Relaxed structures: SiO2

One point defect at a time was put into SiO2: O vacancy; Si vacancy. The perfect cell has 24 atoms. Its lattice was held, and the atoms relaxed.

A neutral O vacancy in SiO2 (P41212), 24-atom cell, relaxed in LDA (VASP):
23
Lattice="-4.9576 4.9576 0 -4.9576 -4.9576 0 0 4.9576 6.8816" pbc="T T T"
Si -8.579 1.389 0.085
O -3.836 -2.007 0.438
O -4.083 3.023 0.55
O -3.82 0.52 1.179
O -9.058 0.537 1.38
Si -3.745 -1.001 1.701
Si -4.071 3.946 1.893
O -7.257 3.748 2.362
O -2.622 3.719 2.558
O -4.935 -1.277 2.755
Si -5.963 3.486 3.281
Si -1.378 3.473 3.533
O -6.054 1.944 3.797
O -1.54 1.966 4.077
O -6.117 4.388 4.626
O -1.492 4.496 4.78
Si -6.048 1.056 5.151
Si -6.082 5.88 5.232
O -4.549 6.172 5.622
O -4.533 1.044 5.69
O -2.085 6.564 6.311
O -7.047 6.015 6.533
Si -3.608 6.544 6.869

A neutral Si vacancy in SiO2 (P41212), 24-atom cell, spin-polarized, relaxed in LDA (VASP):
{"group": "C2", "cell": {"a": 15.446, "b": 7.011, "c": 7.011, "beta": 116.99}, "sites": [["O", "4c", 0.0022, 0.309, 0.6576], ["O", "4c", 0.0475, 0.8492, 0.8828], ["O", "4c", 0.0681, 0.5713, 0.6261], ["O", "4c", 0.0845, 0.1138, 0.1763], ["O", "4c", 0.1574, 0.4601, 0.2989], ["O", "4c", 0.1766, 0.8679, 0.7235], ["O", "4c", 0.1919, 0.2004, 0.5814], ["O", "4c", 0.2005, 0.6192, 0.0178], ["Si", "2a", 0, 0.9817, 0], ["Si", "4c", 0.1086, 0.2793, 0.3579], ["Si", "4c", 0.1201, 0.7331, 0.8171], ["Si", "4c", 0.2469, 0.5334, 0.256]]}
